Relaxed structures: Ni3Au3Te8

In Ni3Au3Te8, one Au atom in 6 (6-fold site) was replaced by Cu, In or Bi. All runs used one cell of 28 atoms, in which the atoms and the lattice relaxed.

Ni3Au3Te8 (R-3m), relaxed in r2SCAN (our DFT code):
{"group": "R-3m", "cell": {"a": 7.827, "c": 19.851}, "sites": [["Au", "3a", 0, 0, 0], ["Au", "6c", 0, 0, 0.369], ["Ni", "9d", 0, 0.5, 0.5], ["Te", "6c", 0, 0, 0.234], ["Te", "18h", 0.0285, 0.5142, 0.7614]]}

Ni3Au3Te8 (R-3m), relaxed in PBEsol (our DFT code):
{"group": "R-3m", "cell": {"a": 7.735, "c": 19.696}, "sites": [["Au", "3a", 0, 0, 0], ["Au", "6c", 0, 0, 0.3687], ["Ni", "9d", 0, 0.5, 0.5], ["Te", "6c", 0, 0, 0.2336], ["Te", "18h", 0.0287, 0.5144, 0.762]]}

Ni3Au3Te8 (R-3m), relaxed in SOGGA (VASP):
{"group": "R-3m", "cell": {"a": 7.685, "c": 19.619}, "sites": [["Au", "3a", 0, 0, 0], ["Au", "6c", 0, 0, 0.3684], ["Ni", "9d", 0, 0.5, 0.5], ["Te", "6c", 0, 0, 0.2335], ["Te", "18h", 0.0283, 0.5141, 0.7619]]}

Ni3Au3Te8 (R-3m), relaxed in HSE06 (our DFT code):
{"group": "R-3m", "cell": {"a": 7.798, "c": 19.805}, "sites": [["Au", "3a", 0, 0, 0], ["Au", "6c", 0, 0, 0.3692], ["Ni", "9d", 0, 0.5, 0.5], ["Te", "6c", 0, 0, 0.2336], ["Te", "18h", 0.03, 0.515, 0.762]]}

Cu substituting for Au (6-fold site) in Ni3Au3Te8 (R-3m), 1 in 6, relaxed in r2SCAN (our DFT code):
{"group": "R-3m", "cell": {"a": 7.845, "c": 39.01}, "sites": [["Au", "3b", 0, 0, 0.5], ["Au", "6c", 0, 0, 0.1854], ["Au", "6c", 0, 0, 0.313], ["Cu", "3a", 0, 0, 0], ["Ni", "18h", 0.0013, 0.5006, 0.7491], ["Te", "6c", 0, 0, 0.1167], ["Te", "6c", 0, 0, 0.3822], ["Te", "18h", 0.0286, 0.5143, 0.1186], ["Te", "18h", 0.0367, 0.5184, 0.6217]]}

Cu substituting for Au (6-fold site) in Ni3Au3Te8 (R-3m), 1 in 6, relaxed in PBEsol (our DFT code):
{"group": "R-3m", "cell": {"a": 7.758, "c": 38.646}, "sites": [["Au", "3b", 0, 0, 0.5], ["Au", "6c", 0, 0, 0.1853], ["Au", "6c", 0, 0, 0.3131], ["Cu", "3a", 0, 0, 0], ["Ni", "18h", 0.0015, 0.5008, 0.749], ["Te", "6c", 0, 0, 0.1165], ["Te", "6c", 0, 0, 0.3824], ["Te", "18h", 0.0288, 0.5144, 0.1183], ["Te", "18h", 0.0376, 0.5188, 0.6217]]}

Cu substituting for Au (6-fold site) in Ni3Au3Te8 (R-3m), 1 in 6, relaxed in SOGGA (VASP):
{"group": "R-3m", "cell": {"a": 7.712, "c": 38.46}, "sites": [["Au", "3b", 0, 0, 0.5], ["Au", "6c", 0, 0, 0.1852], ["Au", "6c", 0, 0, 0.3132], ["Cu", "3a", 0, 0, 0], ["Ni", "18h", 0.0015, 0.5007, 0.749], ["Te", "6c", 0, 0, 0.1165], ["Te", "6c", 0, 0, 0.3824], ["Te", "18h", 0.0284, 0.5142, 0.1183], ["Te", "18h", 0.0373, 0.5187, 0.6217]]}

Cu substituting for Au (6-fold site) in Ni3Au3Te8 (R-3m), 1 in 6, relaxed in HSE06 (our DFT code):
{"group": "R-3m", "cell": {"a": 7.828, "c": 38.846}, "sites": [["Au", "3b", 0, 0, 0.5], ["Au", "6c", 0, 0, 0.1859], ["Au", "6c", 0, 0, 0.3124], ["Cu", "3a", 0, 0, 0], ["Ni", "18h", 0.0015, 0.5007, 0.7492], ["Te", "6c", 0, 0, 0.1166], ["Te", "6c", 0, 0, 0.3823], ["Te", "18h", 0.0305, 0.5152, 0.1184], ["Te", "18h", 0.0373, 0.5186, 0.6211]]}

In substituting for Au (6-fold site) in Ni3Au3Te8 (R-3m), 1 in 6, relaxed in r2SCAN (our DFT code):
{"group": "R-3m", "cell": {"a": 7.865, "c": 39.871}, "sites": [["Au", "3b", 0, 0, 0.5], ["Au", "6c", 0, 0, 0.1845], ["Au", "6c", 0, 0, 0.3179], ["In", "3a", 0, 0, 0], ["Ni", "18h", 0.0003, 0.5002, 0.2492], ["Te", "6c", 0, 0, 0.117], ["Te", "6c", 0, 0, 0.3841], ["Te", "18h", 0.016, 0.508, 0.617], ["Te", "18h", 0.0301, 0.5151, 0.1201]]}

In substituting for Au (6-fold site) in Ni3Au3Te8 (R-3m), 1 in 6, relaxed in PBEsol (our DFT code):
{"group": "R-3m", "cell": {"a": 7.761, "c": 39.635}, "sites": [["Au", "3b", 0, 0, 0.5], ["Au", "6c", 0, 0, 0.1843], ["Au", "6c", 0, 0, 0.318], ["In", "3a", 0, 0, 0], ["Ni", "18h", 0.0003, 0.5001, 0.2492], ["Te", "6c", 0, 0, 0.1169], ["Te", "6c", 0, 0, 0.3843], ["Te", "18h", 0.0153, 0.5077, 0.6166], ["Te", "18h", 0.03, 0.515, 0.1199]]}

In substituting for Au (6-fold site) in Ni3Au3Te8 (R-3m), 1 in 6, relaxed in SOGGA (VASP):
{"group": "R-3m", "cell": {"a": 7.705, "c": 39.53}, "sites": [["Au", "3b", 0, 0, 0.5], ["Au", "6c", 0, 0, 0.184], ["Au", "6c", 0, 0, 0.3184], ["In", "3a", 0, 0, 0], ["Ni", "18h", 0.0003, 0.5002, 0.2491], ["Te", "6c", 0, 0, 0.1169], ["Te", "6c", 0, 0, 0.3844], ["Te", "18h", 0.0142, 0.5071, 0.6165], ["Te", "18h", 0.0294, 0.5147, 0.1199]]}

In substituting for Au (6-fold site) in Ni3Au3Te8 (R-3m), 1 in 6, relaxed in HSE06 (our DFT code):
{"group": "R-3m", "cell": {"a": 7.852, "c": 39.641}, "sites": [["Au", "3b", 0, 0, 0.5], ["Au", "6c", 0, 0, 0.1849], ["Au", "6c", 0, 0, 0.3174], ["In", "3a", 0, 0, 0], ["Ni", "18h", 0.0005, 0.5002, 0.2493], ["Te", "6c", 0, 0, 0.1168], ["Te", "6c", 0, 0, 0.3841], ["Te", "18h", 0.0175, 0.5088, 0.6167], ["Te", "18h", 0.0321, 0.5161, 0.1198]]}

Bi substituting for Au (6-fold site) in Ni3Au3Te8 (R-3m), 1 in 6, relaxed in r2SCAN (our DFT code):
{"group": "R-3m", "cell": {"a": 7.842, "c": 40.577}, "sites": [["Au", "3b", 0, 0, 0.5], ["Au", "6c", 0, 0, 0.1835], ["Au", "6c", 0, 0, 0.3203], ["Bi", "3a", 0, 0, 0], ["Ni", "18h", 0.0014, 0.5007, 0.2481], ["Te", "6c", 0, 0, 0.1171], ["Te", "6c", 0, 0, 0.3852], ["Te", "18h", 0.0046, 0.5023, 0.6141], ["Te", "18h", 0.0302, 0.5151, 0.1207]]}

Bi substituting for Au (6-fold site) in Ni3Au3Te8 (R-3m), 1 in 6, relaxed in PBEsol (our DFT code):
{"group": "R-3m", "cell": {"a": 7.735, "c": 40.297}, "sites": [["Au", "3b", 0, 0, 0.5], ["Au", "6c", 0, 0, 0.1832], ["Au", "6c", 0, 0, 0.3203], ["Bi", "3a", 0, 0, 0], ["Ni", "18h", 0.0013, 0.5007, 0.2482], ["Te", "6c", 0, 0, 0.1169], ["Te", "6c", 0, 0, 0.3854], ["Te", "18h", 0.0029, 0.5015, 0.6138], ["Te", "18h", 0.0296, 0.5148, 0.1204]]}

Bi substituting for Au (6-fold site) in Ni3Au3Te8 (R-3m), 1 in 6, relaxed in SOGGA (VASP):
{"group": "R-3m", "cell": {"a": 7.674, "c": 40.199}, "sites": [["Au", "3b", 0, 0, 0.5], ["Au", "6c", 0, 0, 0.1829], ["Au", "6c", 0, 0, 0.3208], ["Bi", "3a", 0, 0, 0], ["Ni", "18h", 0.0014, 0.5007, 0.2482], ["Te", "6c", 0, 0, 0.1168], ["Te", "6c", 0, 0, 0.3856], ["Te", "18h", 0.0013, 0.5006, 0.6137], ["Te", "18h", 0.029, 0.5145, 0.1204]]}

Bi substituting for Au (6-fold site) in Ni3Au3Te8 (R-3m), 1 in 6, relaxed in HSE06 (our DFT code):
{"group": "R-3m", "cell": {"a": 7.817, "c": 40.447}, "sites": [["Au", "3b", 0, 0, 0.5], ["Au", "6c", 0, 0, 0.1836], ["Au", "6c", 0, 0, 0.3203], ["Bi", "3a", 0, 0, 0], ["Ni", "18h", 0.0017, 0.5008, 0.2481], ["Te", "6c", 0, 0, 0.1169], ["Te", "6c", 0, 0, 0.3855], ["Te", "18h", 0.0054, 0.5027, 0.6137], ["Te", "18h", 0.032, 0.516, 0.1205]]}
